Sc2NiTl (P4/mmm)

Sc2NiTl was derived from Sc2NiIn (P4/mmm) by replacing In by Tl.

How was it computed?
Structure relaxed by r2SCAN in our DFT code. Relaxed separately: the hybrid HSE06 (our DFT code), PBEsol (our DFT code) and the machine-learned potential MACE-MPA-0.

Computing times, on virtual CPUs of a shared Intel Xeon server
Method | k-points | One run
r2SCAN (our DFT code) | 12×12×6 | 2.1 min on 1 CPU
r2SCAN (VASP) | 12×12×6 | not given
PBEsol (our DFT code) | 12×12×6 | 84 s on 1 CPU
MS0 (VASP) | 12×12×6 | not given
r2SCAN (our DFT code, second run) | 12×12×6 | 74 s on 1 CPU
HSE06 (our DFT code) | 10×10×5 | 91 s on 4 CPUs
MACE-MPA-0 | n/a | under 1 s on 1 CPU
PBEsol+DMFT (w2dynamics) | 16×16×8 | not given
One run is the wall time to compute the 4-atom cell from scratch, at fixed geometry with those k-points, plus any analysis of its bands, orbitals and charges, which differs between methods. DMFT's k-points and times are for primitive cells, which can have fewer atoms, and one run covers its bands and all the iterations of its loop.

The properties listed below are for a state with no moment on Ni. The Fermi velocity is from interpolated bands, which at times puts it 10 to 20% too low. HSE06 tends to make a metal's bands too wide and its moments too large, so a GGA is often nearer to measurement. The density of states is a broadened average over interpolated bands, and can be 20% or more from the value at the Fermi level itself.

Where are the atoms?
The crystal is tetragonal (P4/mmm). Its primitive cell in extended XYZ format, in Å:
4
Lattice="3.2609 0 0 0 3.2609 0 0 0 7.2285" pbc="T T T"
Sc 0 0 1.512
Sc 0 0 5.716
Ni 1.63 1.63 0
Tl 1.63 1.63 3.614

What is known of its stability?
At 0 K, r2SCAN finds no imaginary vibration at the zone centre, though MACE-MPA-0 finds it unstable, with imaginary vibration in a supercell of 64 atoms (down to 47i cm⁻¹).

What does the calculation predict?
Property | r2SCAN | HSE06 | PBEsol | MACE-MPA-0
Formation energy (eV/atom) | −0.423 | −0.451 | −0.431 | −0.381
Volume per atom (Å³) | 19.22 | 19.38 | 18.73 | 19.69
Bulk modulus (GPa) | n/a | 86 | 91 | 76
Density of states at E_F (states/eV per atom) | 0.54 | 0.34 | 0.62 | n/a
Shear modulus (GPa) | n/a | 41 | 43 | 35
Debye temperature from elasticity (K) | n/a | 289 | 294 | 268
Highest phonon at Γ (cm⁻¹) | 251 | 249 | 257 | 197
Mean Fermi velocity (10⁵ m/s) | 5.1 | 7.0 | 4.5 | n/a

It has no band gap in r2SCAN, and the states at the Fermi level are mainly Sc d and Ni d. It has none in HSE06 either. Dynamical mean-field theory (PBEsol+DMFT in w2dynamics; U = 8.5 eV and J = 0.93 eV on Ni d) describes the paramagnet at 600 K. Such results depend on U and J. The paramagnet is a Fermi liquid. It has a mass enhancement of 1.1 and no large unscreened d moment.